Relaxed structures: Sc3CoC4

In Sc3CoC4, every Co atom was replaced by Fe, Ni, Ru or Ir. Each began in the structure of Sc3CoC4, and the atoms and the lattice relaxed within its symmetry.

Sc3IrC4 (Immm), relaxed in PBEsol (Quantum ESPRESSO):
{"group": "Immm", "cell": {"a": 3.408, "b": 4.416, "c": 12.101}, "sites": [["C", "8l", 0, 0.1643, 0.3727], ["Ir", "2b", 0, 0.5, 0.5], ["Sc", "2d", 0, 0.5, 0], ["Sc", "4i", 0, 0, 0.1907]]}
